Computed properties of Mo2PdSi3 (Amm2)

Mo2PdSi3 was derived from Mo2GeSi3 (Amm2; itself made from MoSi2 by substitution) by replacing Ge by Pd.

How was it computed?
Our DFT code relaxed the cell in r2SCAN, with our DFT code's soft PAW datasets, plane waves to 500 eV, Gaussian smearing of 0.1 eV. A copy was also relaxed with the hybrid HSE06 (our DFT code), PBEsol (our DFT code) and the machine-learned potential SevenNet-l3i5.

Computing times, on virtual CPUs of a shared AMD EPYC server
Method | k-points | One run
r2SCAN (our DFT code) | 8×9×9 | 76 s on 1 CPU
PBEsol (our DFT code) | 8×9×9 | 45 s on 1 CPU
r2SCAN+SOC (our DFT code) | 8×9×9 | 2.2 min on 1 CPU
MS1 (VASP) | 8×9×9 | not given
HSE06 (our DFT code) | 7×7×7 | 97 s on 2 CPUs
SevenNet-l3i5 | n/a | under 1 s on 1 CPU
One run is the wall time to compute the 6-atom cell from scratch, at fixed geometry with those k-points, plus any analysis of its bands, orbitals and charges, which differs between methods.

HSE06 tends to make a metal's bands too wide and its moments too large, so a GGA is often nearer to measurement. The density of states is a broadened average over interpolated bands, and can be 20% or more from the value at the Fermi level itself.

What does the calculation predict?
Formation energy (eV/atom): r2SCAN gives −0.073, HSE06 gives −0.119, PBEsol gives −0.214, SevenNet-l3i5 gives −0.332
Volume per atom (Å³): r2SCAN gives 14.01, HSE06 gives 13.88, PBEsol gives 13.87, SevenNet-l3i5 gives 14.07
Density of states at E_F (states/eV per atom): r2SCAN gives 0.70, HSE06 gives 0.50, PBEsol gives 0.76
Highest phonon at Γ (cm⁻¹): r2SCAN gives 316, HSE06 gives 329, PBEsol gives 323, SevenNet-l3i5 gives 364

It has no band gap in r2SCAN, and the states at the Fermi level are mainly Mo d and Si p. It has none in HSE06 either.

What is known of its stability?
At 0 K, r2SCAN finds no imaginary vibration at the zone centre, though PBEsol finds it unstable against strain.

Where are the atoms?
The crystal is orthorhombic, Amm2 (No. 38), with a = 4.496 Å, b = 4.503 Å, c = 8.306 Å. Its sites are Si 2a (0, 0, 0.343), 2a (0, 0, 0.671), 2b (1/2, 0, 0.163); Pd 2b (1/2, 0, 0.814); Mo 2a (0, 0, 0.018), 2b (1/2, 0, 0.491).